Relaxed structures: PdAl2

In PdAl2, one Al atom in 32 was replaced by In, Hg or Pb. All runs used one cell of 48 atoms, in which the atoms and the lattice relaxed.

PdAl2 (Fm-3m), relaxed in SOGGA (VASP):
{"group": "Fm-3m", "cell": {"a": 5.877}, "sites": [["Al", "8c", 0.25, 0.25, 0.25], ["Pd", "4a", 0, 0, 0]]}

In substituting for Al in PdAl2 (Fm-3m), 1 in 32, relaxed in r2SCAN (our DFT code):
{"group": "I-43m", "cell": {"a": 11.838}, "sites": [["Al", "6b", 0, 0, 0.5], ["Al", "8c", 0.2478, 0.2478, 0.7522], ["Al", "12d", 0, 0.25, 0.5], ["Al", "12e", 0, 0, 0.2521], ["Al", "24g", 0.0002, 0.2508, 0.2508], ["In", "2a", 0, 0, 0], ["Pd", "8c", 0.1301, 0.1301, 0.1301], ["Pd", "24g", 0.1245, 0.1245, 0.625]]}

In substituting for Al in PdAl2 (Fm-3m), 1 in 32, relaxed in PBEsol (our DFT code):
{"group": "I-43m", "cell": {"a": 11.807}, "sites": [["Al", "6b", 0, 0, 0.5], ["Al", "8c", 0.2476, 0.2476, 0.7524], ["Al", "12d", 0, 0.25, 0.5], ["Al", "12e", 0, 0, 0.2514], ["Al", "24g", 0.0003, 0.2509, 0.2509], ["In", "2a", 0, 0, 0], ["Pd", "8c", 0.1301, 0.1301, 0.1301], ["Pd", "24g", 0.1244, 0.1244, 0.625]]}

In substituting for Al in PdAl2 (Fm-3m), 1 in 32, relaxed in SOGGA (VASP):
{"group": "I-43m", "cell": {"a": 11.784}, "sites": [["Al", "6b", 0, 0, 0.5], ["Al", "8c", 0.2477, 0.2477, 0.7523], ["Al", "12d", 0, 0.25, 0.5], ["Al", "12e", 0, 0, 0.2512], ["Al", "24g", 0.0003, 0.2509, 0.2509], ["In", "2a", 0, 0, 0], ["Pd", "8c", 0.1301, 0.1301, 0.1301], ["Pd", "24g", 0.1244, 0.1244, 0.6251]]}

In substituting for Al in PdAl2 (Fm-3m), 1 in 32, relaxed in HSE06 (our DFT code):
{"group": "I-43m", "cell": {"a": 11.839}, "sites": [["Al", "6b", 0, 0, 0.5], ["Al", "8c", 0.2476, 0.2476, 0.7524], ["Al", "12d", 0, 0.25, 0.5], ["Al", "12e", 0, 0, 0.2518], ["Al", "24g", 0.0002, 0.2509, 0.2509], ["In", "2a", 0, 0, 0], ["Pd", "8c", 0.1303, 0.1303, 0.1303], ["Pd", "24g", 0.1245, 0.1245, 0.625]]}

Hg substituting for Al in PdAl2 (Fm-3m), 1 in 32, relaxed in r2SCAN (our DFT code):
{"group": "I-43m", "cell": {"a": 11.836}, "sites": [["Al", "6b", 0, 0, 0.5], ["Al", "8c", 0.2471, 0.2471, 0.7529], ["Al", "12d", 0, 0.25, 0.5], ["Al", "12e", 0, 0, 0.2503], ["Al", "24g", 0.0003, 0.2513, 0.2513], ["Hg", "2a", 0, 0, 0], ["Pd", "8c", 0.132, 0.132, 0.132], ["Pd", "24g", 0.1243, 0.1243, 0.6254]]}

Hg substituting for Al in PdAl2 (Fm-3m), 1 in 32, relaxed in PBEsol (our DFT code):
{"group": "I-43m", "cell": {"a": 11.804}, "sites": [["Al", "6b", 0, 0, 0.5], ["Al", "8c", 0.2464, 0.2464, 0.7536], ["Al", "12d", 0, 0.25, 0.5], ["Al", "12e", 0, 0, 0.2479], ["Al", "24g", 0.0007, 0.2517, 0.2517], ["Hg", "2a", 0, 0, 0], ["Pd", "8c", 0.1324, 0.1324, 0.1324], ["Pd", "24g", 0.1238, 0.1238, 0.6257]]}

Hg substituting for Al in PdAl2 (Fm-3m), 1 in 32, relaxed in SOGGA (VASP):
{"group": "I-43m", "cell": {"a": 11.781}, "sites": [["Al", "6b", 0, 0, 0.5], ["Al", "8c", 0.2463, 0.2463, 0.7537], ["Al", "12d", 0, 0.25, 0.5], ["Al", "12e", 0, 0, 0.2475], ["Al", "24g", 0.0009, 0.2518, 0.2518], ["Hg", "2a", 0, 0, 0], ["Pd", "8c", 0.1325, 0.1325, 0.1325], ["Pd", "24g", 0.1237, 0.1237, 0.6258]]}

Hg substituting for Al in PdAl2 (Fm-3m), 1 in 32, relaxed in HSE06 (our DFT code):
{"group": "I-43m", "cell": {"a": 11.836}, "sites": [["Al", "6b", 0, 0, 0.5], ["Al", "8c", 0.2466, 0.2466, 0.7534], ["Al", "12d", 0, 0.25, 0.5], ["Al", "12e", 0, 0, 0.2489], ["Al", "24g", 0.0006, 0.2516, 0.2516], ["Hg", "2a", 0, 0, 0], ["Pd", "8c", 0.1326, 0.1326, 0.1326], ["Pd", "24g", 0.124, 0.124, 0.6256]]}

Pb substituting for Al in PdAl2 (Fm-3m), 1 in 32, relaxed in r2SCAN (our DFT code):
{"group": "I-43m", "cell": {"a": 11.857}, "sites": [["Al", "6b", 0, 0, 0.5], ["Al", "8c", 0.2472, 0.2472, 0.7528], ["Al", "12d", 0, 0.25, 0.5], ["Al", "12e", 0, 0, 0.2556], ["Al", "24g", 0.0001, 0.2512, 0.7488], ["Pb", "2a", 0, 0, 0], ["Pd", "8c", 0.1317, 0.1317, 0.1317], ["Pd", "24g", 0.1247, 0.1247, 0.6248]]}

Pb substituting for Al in PdAl2 (Fm-3m), 1 in 32, relaxed in PBEsol (our DFT code):
{"group": "I-43m", "cell": {"a": 11.826}, "sites": [["Al", "6b", 0, 0, 0.5], ["Al", "8c", 0.247, 0.247, 0.753], ["Al", "12d", 0, 0.25, 0.5], ["Al", "12e", 0, 0, 0.255], ["Al", "24g", 0.0001, 0.2512, 0.7488], ["Pb", "2a", 0, 0, 0], ["Pd", "8c", 0.1318, 0.1318, 0.1318], ["Pd", "24g", 0.1246, 0.1246, 0.6248]]}

Pb substituting for Al in PdAl2 (Fm-3m), 1 in 32, relaxed in SOGGA (VASP):
{"group": "I-43m", "cell": {"a": 11.802}, "sites": [["Al", "6b", 0, 0, 0.5], ["Al", "8c", 0.2471, 0.2471, 0.7529], ["Al", "12d", 0, 0.25, 0.5], ["Al", "12e", 0, 0, 0.2548], ["Al", "24g", 0.0001, 0.2512, 0.7488], ["Pb", "2a", 0, 0, 0], ["Pd", "8c", 0.1315, 0.1315, 0.1315], ["Pd", "24g", 0.1246, 0.1246, 0.6248]]}

Pb substituting for Al in PdAl2 (Fm-3m), 1 in 32, relaxed in HSE06 (our DFT code):
{"group": "I-43m", "cell": {"a": 11.856}, "sites": [["Al", "6b", 0, 0, 0.5], ["Al", "8c", 0.2472, 0.2472, 0.7528], ["Al", "12d", 0, 0.25, 0.5], ["Al", "12e", 0, 0, 0.2552], ["Al", "24g", 0, 0.2512, 0.7488], ["Pb", "2a", 0, 0, 0], ["Pd", "8c", 0.1316, 0.1316, 0.1316], ["Pd", "24g", 0.1246, 0.1246, 0.6248]]}
